Relaxed structures: Sr3TaAl2O9

In Sr3TaAl2O9, one Sr atom in 9 (site 2 of 2) was replaced by Ca, Ba or Hf. All runs used one cell of 45 atoms, in which the atoms and the lattice relaxed.

Ca substituting for Sr (site 2 of 2) in Sr3TaAl2O9 (P-3m1), 1 in 9, relaxed in r2SCAN:
{"group": "R3", "cell": {"a": 9.43, "c": 20.136}, "sites": [["Al", "3a", 0, 0, 0.0531], ["Al", "3a", 0, 0, 0.3865], ["Al", "3a", 0, 0, 0.7197], ["Al", "9b", 0.0001, 0.3329, 0.2802], ["Ca", "3a", 0, 0, 0.2335], ["O", "9b", 0.0001, 0.4972, 0.2235], ["O", "9b", 0.0003, 0.1646, 0.3321], ["O", "9b", 0.0009, 0.1675, 0.9998], ["O", "9b", 0.0013, 0.8373, 0.7765], ["O", "9b", 0.0026, 0.4975, 0.8902], ["O", "9b", 0.1628, 0.1626, 0.1093], ["O", "9b", 0.1641, 0.163, 0.4429], ["O", "9b", 0.1643, 0.3362, 0.8903], ["O", "9b", 0.167, 0.4992, 0.3332], ["Sr", "3a", 0, 0, 0.5595], ["Sr", "3a", 0, 0, 0.8928], ["Sr", "9b", 0, 0.6662, 0.3333], ["Sr", "9b", 0.0001, 0.3338, 0.107], ["Ta", "9b", 0.0024, 0.6668, 0.8333]]}

Ca substituting for Sr (site 2 of 2) in Sr3TaAl2O9 (P-3m1), 1 in 9, relaxed in PBEsol:
{"group": "R3", "cell": {"a": 9.408, "c": 20.101}, "sites": [["Al", "3a", 0, 0, 0.0529], ["Al", "3a", 0, 0, 0.3866], ["Al", "3a", 0, 0, 0.7197], ["Al", "9b", 0.0001, 0.3331, 0.2802], ["Ca", "3a", 0, 0, 0.2344], ["O", "9b", 0.0001, 0.4971, 0.2235], ["O", "9b", 0.0003, 0.1645, 0.3321], ["O", "9b", 0.0009, 0.1674, 0.9997], ["O", "9b", 0.0012, 0.8374, 0.7765], ["O", "9b", 0.0025, 0.4972, 0.8903], ["O", "9b", 0.1629, 0.1627, 0.1091], ["O", "9b", 0.1639, 0.163, 0.4429], ["O", "9b", 0.1641, 0.3361, 0.8903], ["O", "9b", 0.167, 0.4992, 0.3333], ["Sr", "3a", 0, 0, 0.5598], ["Sr", "3a", 0, 0, 0.893], ["Sr", "9b", 0, 0.6661, 0.3333], ["Sr", "9b", 0.0001, 0.3337, 0.1068], ["Ta", "9b", 0.0024, 0.6668, 0.8333]]}

Ca substituting for Sr (site 2 of 2) in Sr3TaAl2O9 (P-3m1), 1 in 9, relaxed in HSE06:
{"group": "R3", "cell": {"a": 9.423, "c": 20.114}, "sites": [["Al", "3a", 0, 0, 0.0532], ["Al", "3a", 0, 0, 0.3868], ["Al", "3a", 0, 0, 0.7199], ["Al", "9b", 0.0001, 0.333, 0.2799], ["Ca", "3a", 0, 0, 0.2344], ["O", "9b", 0.0001, 0.4975, 0.2234], ["O", "9b", 0.0003, 0.1644, 0.332], ["O", "9b", 0.0011, 0.1676, 0.9997], ["O", "9b", 0.0014, 0.8371, 0.7766], ["O", "9b", 0.0026, 0.4977, 0.8902], ["O", "9b", 0.1633, 0.163, 0.1093], ["O", "9b", 0.1644, 0.1634, 0.4429], ["O", "9b", 0.1646, 0.3362, 0.8903], ["O", "9b", 0.167, 0.499, 0.3333], ["Sr", "3a", 0, 0, 0.56], ["Sr", "3a", 0, 0, 0.8932], ["Sr", "9b", 0, 0.6653, 0.3333], ["Sr", "9b", 0.0002, 0.334, 0.1065], ["Ta", "9b", 0.0025, 0.6668, 0.8333]]}

Ba substituting for Sr (site 2 of 2) in Sr3TaAl2O9 (P-3m1), 1 in 9, relaxed in r2SCAN:
{"group": "R3", "cell": {"a": 9.481, "c": 20.209}, "sites": [["Al", "3a", 0, 0, 0.0525], ["Al", "3a", 0, 0, 0.3871], ["Al", "3a", 0, 0, 0.7197], ["Al", "9b", 0.0014, 0.3335, 0.6138], ["Ba", "3a", 0, 0, 0.225], ["O", "9b", 0.0005, 0.8343, 0.1087], ["O", "9b", 0.0018, 0.8382, 0.4434], ["O", "9b", 0.0021, 0.1674, 0.6668], ["O", "9b", 0.0045, 0.4994, 0.5567], ["O", "9b", 0.1629, 0.3334, 0.5569], ["O", "9b", 0.1642, 0.4969, 0.0017], ["O", "9b", 0.1642, 0.1619, 0.7762], ["O", "9b", 0.1662, 0.3378, 0.2236], ["O", "9b", 0.1669, 0.0015, 0.9998], ["Sr", "3a", 0, 0, 0.5599], ["Sr", "3a", 0, 0, 0.893], ["Sr", "9b", 0, 0.6665, 0.0001], ["Sr", "9b", 0.0007, 0.3339, 0.7734], ["Ta", "9b", 0.0001, 0.6643, 0.1665]]}

Ba substituting for Sr (site 2 of 2) in Sr3TaAl2O9 (P-3m1), 1 in 9, relaxed in PBEsol:
{"group": "R3", "cell": {"a": 9.456, "c": 20.162}, "sites": [["Al", "3a", 0, 0, 0.053], ["Al", "3a", 0, 0, 0.386], ["Al", "3a", 0, 0, 0.7202], ["Al", "9b", 0.0011, 0.3334, 0.9471], ["Ba", "3a", 0, 0, 0.5584], ["O", "9b", 0.0004, 0.8346, 0.4421], ["O", "9b", 0.0017, 0.8382, 0.7767], ["O", "9b", 0.002, 0.1674, 0.0001], ["O", "9b", 0.0043, 0.4992, 0.8901], ["O", "9b", 0.1627, 0.3335, 0.8903], ["O", "9b", 0.1641, 0.1619, 0.1095], ["O", "9b", 0.1642, 0.497, 0.3349], ["O", "9b", 0.166, 0.3375, 0.557], ["O", "9b", 0.1669, 0.0015, 0.3332], ["Sr", "3a", 0, 0, 0.2267], ["Sr", "3a", 0, 0, 0.8935], ["Sr", "9b", 0, 0.6668, 0.0001], ["Sr", "9b", 0.0005, 0.3338, 0.1065], ["Ta", "9b", 0.0001, 0.6644, 0.4998]]}

Ba substituting for Sr (site 2 of 2) in Sr3TaAl2O9 (P-3m1), 1 in 9, relaxed in HSE06:
{"group": "R3", "cell": {"a": 9.473, "c": 20.178}, "sites": [["Al", "3a", 0, 0, 0.0532], ["Al", "3a", 0, 0, 0.3861], ["Al", "3a", 0, 0, 0.7205], ["Al", "9b", 0.0013, 0.3335, 0.9469], ["Ba", "3a", 0, 0, 0.5586], ["O", "9b", 0.0004, 0.8341, 0.4421], ["O", "9b", 0.0018, 0.8378, 0.7768], ["O", "9b", 0.0022, 0.1674, 0.0001], ["O", "9b", 0.0043, 0.4996, 0.89], ["O", "9b", 0.1632, 0.3335, 0.8902], ["O", "9b", 0.1642, 0.4969, 0.3349], ["O", "9b", 0.1646, 0.1623, 0.1096], ["O", "9b", 0.1664, 0.3375, 0.5569], ["O", "9b", 0.1668, 0.0015, 0.3332], ["Sr", "3a", 0, 0, 0.227], ["Sr", "3a", 0, 0, 0.8937], ["Sr", "9b", 0.0003, 0.6661, 0.3335], ["Sr", "9b", 0.0007, 0.3339, 0.1062], ["Ta", "9b", 0.0001, 0.6643, 0.4999]]}

Hf substituting for Sr (site 2 of 2) in Sr3TaAl2O9 (P-3m1), 1 in 9, relaxed in r2SCAN (doubtful: the result may have an error that comes from the set-up or the analysis):
{"group": "R3", "cell": {"a": 9.396, "c": 20.214}, "sites": [["Al", "3a", 0, 0, 0.05], ["Al", "3a", 0, 0, 0.3915], ["Al", "3a", 0, 0, 0.7211], ["Al", "9b", 0.0035, 0.3355, 0.2799], ["Hf", "3a", 0, 0, 0.2533], ["O", "9b", 0.0005, 0.8355, 0.4418], ["O", "9b", 0.0037, 0.8376, 0.1059], ["O", "9b", 0.013, 0.8438, 0.7802], ["O", "9b", 0.0133, 0.1764, 0.9969], ["O", "9b", 0.0188, 0.1635, 0.3279], ["O", "9b", 0.1653, 0.4981, 0.3352], ["O", "9b", 0.1684, 0.3509, 0.2219], ["O", "9b", 0.1739, 0.3491, 0.5562], ["O", "9b", 0.1951, 0.3908, 0.8921], ["Sr", "3a", 0, 0, 0.5624], ["Sr", "3a", 0, 0, 0.8922], ["Sr", "9b", 0.0012, 0.334, 0.7729], ["Sr", "9b", 0.0013, 0.6588, 0.3334], ["Ta", "9b", 0.0037, 0.6744, 0.1657]]}

Hf substituting for Sr (site 2 of 2) in Sr3TaAl2O9 (P-3m1), 1 in 9, relaxed in PBEsol (doubtful: the result may have an error that comes from the set-up or the analysis):
{"group": "R3", "cell": {"a": 9.373, "c": 20.18}, "sites": [["Al", "3a", 0, 0, 0.0497], ["Al", "3a", 0, 0, 0.391], ["Al", "3a", 0, 0, 0.7214], ["Al", "9b", 0.0035, 0.3352, 0.28], ["Hf", "3a", 0, 0, 0.2525], ["O", "9b", 0.0016, 0.8358, 0.4417], ["O", "9b", 0.0039, 0.8376, 0.1056], ["O", "9b", 0.0144, 0.8449, 0.7806], ["O", "9b", 0.0152, 0.1772, 0.9967], ["O", "9b", 0.0204, 0.1644, 0.328], ["O", "9b", 0.1649, 0.4982, 0.3355], ["O", "9b", 0.1692, 0.3538, 0.2216], ["O", "9b", 0.1752, 0.3512, 0.5565], ["O", "9b", 0.1975, 0.3952, 0.8922], ["Sr", "3a", 0, 0, 0.5629], ["Sr", "3a", 0, 0, 0.8924], ["Sr", "9b", 0.0015, 0.3347, 0.7725], ["Sr", "9b", 0.0017, 0.6589, 0.3335], ["Ta", "9b", 0.0037, 0.6628, 0.8324]]}

Hf substituting for Sr (site 2 of 2) in Sr3TaAl2O9 (P-3m1), 1 in 9, relaxed in HSE06 (doubtful: the result may have an error that comes from the set-up or the analysis):
{"group": "R3", "cell": {"a": 9.385, "c": 20.208}, "sites": [["Al", "3a", 0, 0, 0.0547], ["Al", "3a", 0, 0, 0.3834], ["Al", "3a", 0, 0, 0.725], ["Al", "9b", 0.0037, 0.3356, 0.6131], ["Hf", "3a", 0, 0, 0.5871], ["O", "9b", 0.0006, 0.8353, 0.7752], ["O", "9b", 0.0039, 0.8373, 0.4391], ["O", "9b", 0.0135, 0.8438, 0.1137], ["O", "9b", 0.0135, 0.1765, 0.3301], ["O", "9b", 0.0195, 0.1638, 0.6613], ["O", "9b", 0.1652, 0.4983, 0.6685], ["O", "9b", 0.1687, 0.3517, 0.555], ["O", "9b", 0.1747, 0.3496, 0.8895], ["O", "9b", 0.196, 0.8037, 0.2255], ["Sr", "3a", 0, 0, 0.2259], ["Sr", "3a", 0, 0, 0.8962], ["Sr", "9b", 0.0012, 0.3341, 0.1057], ["Sr", "9b", 0.0013, 0.6585, 0.6668], ["Ta", "9b", 0.0039, 0.6627, 0.1657]]}
